Relaxed structures: ZnN2H4Se

In ZnN2H4Se, one Zn atom in 4 was replaced by Cu, Cd or In. All runs used one cell of 32 atoms, in which the atoms and the lattice relaxed.

Cu substituting for Zn in ZnN2H4Se (P21), 1 in 4, spin-polarized, relaxed in PBEsol:
32
Lattice="-3.7544 6.4027 0.0693 -3.7327 -6.3892 0.0303 2.6607 0.0169 7.1902" pbc="T T T"
N -2.489 -3.738 0.532
H -4.658 -0.712 0.539
H -0.892 -0.701 0.476
N -2.492 2.667 0.547
H -2.484 -2.718 0.697
H -2.483 3.686 0.719
H -4.442 -4.174 1.068
H -4.437 2.221 1.1
N -3.461 -4.285 1.437
N -3.454 2.115 1.46
H -3.27 -5.294 1.571
H -3.254 1.108 1.591
Se -3.301 -1.073 2.733
Se 0.355 -1.08 2.701
Zn -3.401 -3.437 3.316
Zn -3.37 2.964 3.34
Zn -5.191 -0.228 4.004
Cu -1.461 -0.2 3.966
Se -1.49 -4.278 4.542
Se -1.501 2.101 4.594
H -1.564 -2.057 5.67
H -1.563 4.3 5.709
N -1.373 -1.052 5.825
N -1.367 5.309 5.845
H -4.114 -0.973 6.235
H -0.392 -0.952 6.186
H 1.412 0.469 6.52
H -2.357 0.481 6.607
H -0.151 -3.865 6.747
N 1.429 -0.549 6.696
N -2.335 -0.54 6.76
H -0.166 2.542 6.765

Cd substituting for Zn in ZnN2H4Se (P21), 1 in 4, relaxed in PBEsol:
32
Lattice="-3.9321 6.4668 0.0729 -3.9158 -6.4566 0.0413 2.7736 0.0143 7.1261" pbc="T T T"
N -2.61 -3.828 0.53
H -0.947 -0.663 0.46
N -2.605 2.634 0.531
H -5.063 -0.679 0.632
H -2.583 -2.808 0.69
H -2.569 3.653 0.703
H -4.586 -4.224 1.04
H -4.576 2.249 1.067
N -3.616 -4.34 1.42
N -3.601 2.125 1.432
H -3.443 -5.352 1.563
H -3.444 1.11 1.568
Se -3.584 -1.114 2.629
Se -3.376 5.343 2.616
Zn -3.552 -3.462 3.3
Zn -3.529 3.001 3.31
Cd -1.479 -0.232 3.846
Zn -5.425 -0.208 3.935
Se -1.552 -4.289 4.428
Se -1.564 2.276 4.552
H -1.625 4.413 5.648
H -1.663 -2.138 5.839
N -1.452 5.425 5.785
N -1.483 -1.128 5.959
H -4.394 -0.92 6.205
H -0.526 -0.999 6.36
H 1.443 0.492 6.44
N 1.487 -0.525 6.614
H -2.506 0.467 6.56
H -0.148 -3.952 6.677
H -0.165 2.524 6.682
N -2.522 -0.547 6.754

In substituting for Zn in ZnN2H4Se (P21), 1 in 4, relaxed in PBEsol:
32
Lattice="-3.9896 6.6186 0.1249 -3.9324 -6.5826 -0.0172 2.8043 0.0682 7.0733" pbc="T T T"
H -5.039 -0.74 0.45
H -1.066 -0.67 0.494
N -2.632 -3.87 0.562
N -2.592 2.646 0.616
H -2.659 -2.849 0.713
H -2.482 3.656 0.821
H -4.604 -4.355 1.038
H -4.591 2.364 1.117
N -3.634 -4.427 1.433
N -3.63 2.189 1.498
H -3.419 -5.429 1.571
H -3.529 1.167 1.624
Se -3.757 -1.191 2.596
Se -3.309 5.397 2.612
Zn -3.641 -3.539 3.31
Zn -3.553 3.078 3.372
In -1.512 -0.076 3.552
Zn -5.497 -0.146 3.939
Se -1.578 -4.37 4.362
Se -1.623 2.435 4.724
H -1.646 -2.069 5.548
N -1.461 -1.062 5.691
H -1.666 4.622 5.717
N -1.512 5.643 5.845
H -0.497 -0.946 6.085
H -4.476 -0.815 6.209
H -2.445 0.518 6.375
H 1.424 0.559 6.426
N -2.482 -0.505 6.529
N 1.451 -0.461 6.582
H -0.109 -3.962 6.652
H -0.13 2.645 6.713
